Relaxed structures: GeSiO4

One point defect at a time was put into GeSiO4: O vacancy (next to 3 Si); Si vacancy (site 2 of 2). The perfect cell has 48 atoms. Its lattice was held, and the atoms relaxed.

A neutral O vacancy (next to 3 Si) in GeSiO4 (Pmmm), 48-atom cell, relaxed in r2SCAN:
{"group": "Fmm2", "cell": {"a": 11.079, "b": 12.159, "c": 12.191}, "sites": [["Ge", "8b", 0.25, 0.25, 0.2497], ["Ge", "8c", 0, 0.2489, 0.2501], ["Ge", "16e", 0.1249, 0.2488, 0.4996], ["O", "4a", 0, 0, 0.1587], ["O", "4a", 0, 0, 0.3474], ["O", "4a", 0, 0, 0.6431], ["O", "8b", 0.25, 0.25, 0.0975], ["O", "8b", 0.25, 0.25, 0.4018], ["O", "8c", 0, 0.2489, 0.4019], ["O", "8c", 0, 0.2499, 0.0978], ["O", "8d", 0.248, 0, 0.8473], ["O", "8d", 0.2489, 0, 0.6541], ["O", "16e", 0.1218, 0.0921, 0], ["O", "16e", 0.1238, 0.1492, 0.7499], ["O", "16e", 0.1255, 0.1472, 0.2502], ["O", "16e", 0.1266, 0.093, 0.4977], ["Si", "4a", 0, 0, 0.0188], ["Si", "4a", 0, 0, 0.4964], ["Si", "8d", 0.1167, 0, 0.7482], ["Si", "8d", 0.1293, 0, 0.2533], ["Si", "8d", 0.2492, 0, 0.9985]]}

A neutral O vacancy (next to 3 Si) in GeSiO4 (Pmmm), 48-atom cell, relaxed in PBEsol:
{"group": "Fmm2", "cell": {"a": 11.124, "b": 12.197, "c": 12.229}, "sites": [["Ge", "8b", 0.25, 0.25, 0.2498], ["Ge", "8c", 0, 0.2488, 0.2501], ["Ge", "16e", 0.1249, 0.2487, 0.4996], ["O", "4a", 0, 0, 0.1587], ["O", "4a", 0, 0, 0.3472], ["O", "4a", 0, 0, 0.6435], ["O", "8b", 0.25, 0.25, 0.0975], ["O", "8b", 0.25, 0.25, 0.4019], ["O", "8c", 0, 0.2488, 0.402], ["O", "8c", 0, 0.2499, 0.0977], ["O", "8d", 0.2481, 0, 0.8471], ["O", "8d", 0.2489, 0, 0.6542], ["O", "16e", 0.1219, 0.0919, 0.9998], ["O", "16e", 0.1238, 0.1491, 0.7502], ["O", "16e", 0.1254, 0.1471, 0.2502], ["O", "16e", 0.1266, 0.0928, 0.4977], ["Si", "4a", 0, 0, 0.0181], ["Si", "4a", 0, 0, 0.4963], ["Si", "8d", 0.1174, 0, 0.7481], ["Si", "8d", 0.129, 0, 0.2533], ["Si", "8d", 0.2492, 0, 0.9985]]}

A neutral Si vacancy (site 2 of 2) in GeSiO4 (Pmmm), 48-atom cell, spin-polarized, relaxed in r2SCAN:
{"group": "Fmmm", "cell": {"a": 11.079, "b": 12.159, "c": 12.191}, "sites": [["Ge", "8c", 0, 0.25, 0.25], ["Ge", "8f", 0.25, 0.25, 0.25], ["Ge", "16o", 0.1245, 0.2488, 0], ["O", "8i", 0, 0, 0.1631], ["O", "8i", 0, 0, 0.3514], ["O", "16j", 0.25, 0.25, 0.0991], ["O", "16m", 0, 0.2476, 0.0982], ["O", "16n", 0.2493, 0, 0.3451], ["O", "16o", 0.1234, 0.0934, 0.5], ["O", "16o", 0.1413, 0.0968, 0], ["O", "32p", 0.1246, 0.1479, 0.2508], ["Si", "4b", 0, 0, 0.5], ["Si", "8g", 0.2495, 0, 0.5], ["Si", "16n", 0.1248, 0, 0.2527]]}

A neutral Si vacancy (site 2 of 2) in GeSiO4 (Pmmm), 48-atom cell, spin-polarized, relaxed in PBEsol:
{"group": "Fmmm", "cell": {"a": 11.124, "b": 12.197, "c": 12.229}, "sites": [["Ge", "8c", 0, 0.25, 0.25], ["Ge", "8f", 0.25, 0.25, 0.25], ["Ge", "16o", 0.1246, 0.248, 0], ["O", "8i", 0, 0, 0.1641], ["O", "8i", 0, 0, 0.3519], ["O", "16j", 0.25, 0.25, 0.099], ["O", "16m", 0, 0.2475, 0.0982], ["O", "16n", 0.2492, 0, 0.3449], ["O", "16o", 0.1233, 0.0933, 0.5], ["O", "16o", 0.1414, 0.0967, 0], ["O", "32p", 0.125, 0.1481, 0.2513], ["Si", "4b", 0, 0, 0.5], ["Si", "8g", 0.2494, 0, 0.5], ["Si", "16n", 0.1237, 0, 0.2514]]}
